Relaxed structures: Cd2Zn3Se2Te3

Films of Cd2Zn3Se2Te3 with (11-20) faces were cut to different thicknesses. Each has the bulk's composition, and bare surfaces. Indices refer to the conventional cell of the ordered crystal (R3m). The in-plane lattice was held at the bulk's, and all atoms relaxed.

The (11-20) surface of Cd2Zn3Se2Te3 (R3m), 4.4 Å film, relaxed in PBE (VASP):
20
Lattice="18.0911 0 0 -1.0559 7.4961 0 0 0 15.1853" pbc="T T F"
Te 14.666 3.54 6.028
Se 11.359 0.36 6.311
Te 7.298 4.921 6.295
Te 0.03 6.766 6.251
Se 4.169 2.105 6.589
Cd 12.226 2.706 7.167
Cd 15.611 5.912 7.232
Zn 8.139 7.232 7.223
Zn 4.954 4.31 7.297
Zn 1.938 1.503 7.35
Zn 1.41 5.252 7.835
Zn 5.482 0.562 7.889
Cd 16.139 2.164 7.953
Zn 8.667 3.483 7.962
Cd 11.698 6.454 8.018
Se 3.641 5.853 8.596
Te 7.825 1.173 8.89
Te 0.558 3.018 8.935
Se 10.831 4.108 8.874
Te 14.138 7.288 9.157

The (11-20) surface of Cd2Zn3Se2Te3 (R3m), 6.6 Å film, relaxed in PBE (VASP):
30
Lattice="18.0911 0 0 -1.0559 7.4961 0 0 0 17.3706" pbc="T T F"
Te 14.816 3.315 6.09
Se 11.429 0.289 6.337
Te 0.332 6.49 6.321
Te 7.367 4.827 6.351
Se 4.304 2.004 6.584
Cd 15.736 5.862 6.797
Cd 12.187 2.754 6.874
Zn 1.998 1.424 7.038
Zn 8.11 7.25 6.97
Zn 4.923 4.309 7.127
Zn 5.146 0.932 8.685
Te 7.819 1.223 8.685
Cd 15.749 2.524 8.685
Te 0.558 2.887 8.685
Zn 8.319 3.889 8.685
Se 10.828 4.159 8.685
Zn 1.192 5.529 8.685
Se 3.71 5.814 8.685
Cd 11.289 6.839 8.685
Te 14.154 7.219 8.685
Zn 4.923 4.309 10.244
Zn 1.998 1.424 10.333
Zn 8.11 7.25 10.4
Cd 12.187 2.754 10.497
Cd 15.736 5.862 10.574
Se 4.304 2.004 10.786
Se 11.429 0.289 11.033
Te 7.367 4.827 11.02
Te 0.332 6.49 11.05
Te 14.816 3.315 11.281

The (11-20) surface of Cd2Zn3Se2Te3 (R3m), 8.7 Å film, relaxed in PBE (VASP):
40
Lattice="18.0911 0 0 -1.0559 7.4961 0 0 0 19.5559" pbc="T T F"
Te 14.794 3.344 5.921
Se 11.398 0.303 6.288
Te 7.333 4.836 6.322
Te 0.338 6.496 6.266
Se 4.342 1.993 6.669
Cd 12.25 2.717 6.944
Cd 15.773 5.799 6.863
Zn 8.121 7.22 7.048
Zn 2.055 1.371 7.151
Zn 4.958 4.286 7.286
Cd 15.894 2.42 8.358
Zn 8.409 3.81 8.52
Zn 1.226 5.447 8.537
Cd 11.371 6.756 8.499
Zn 5.209 0.848 8.674
Se 10.884 4.108 8.736
Te 14.203 7.174 8.734
Te 7.873 1.178 8.786
Te 0.631 2.83 8.776
Se 3.715 5.774 8.792
Se 11.412 0.36 10.82
Se 4.243 2.026 10.764
Te 14.731 3.426 10.822
Te 7.345 4.926 10.77
Te 0.103 6.578 10.78
Zn 4.681 4.596 10.882
Zn 8.937 0.062 11.036
Zn 1.754 1.699 11.019
Cd 11.899 3.008 11.057
Cd 15.366 6.168 11.198
Zn 5.486 0.538 12.27
Zn 1.527 5.119 12.405
Zn 8.649 3.472 12.508
Cd 11.722 6.465 12.612
Cd 16.301 2.051 12.693
Se 3.815 5.741 12.887
Te 7.861 1.088 13.234
Te 0.866 2.748 13.29
Se 10.87 4.051 13.268
Te 14.266 7.092 13.635
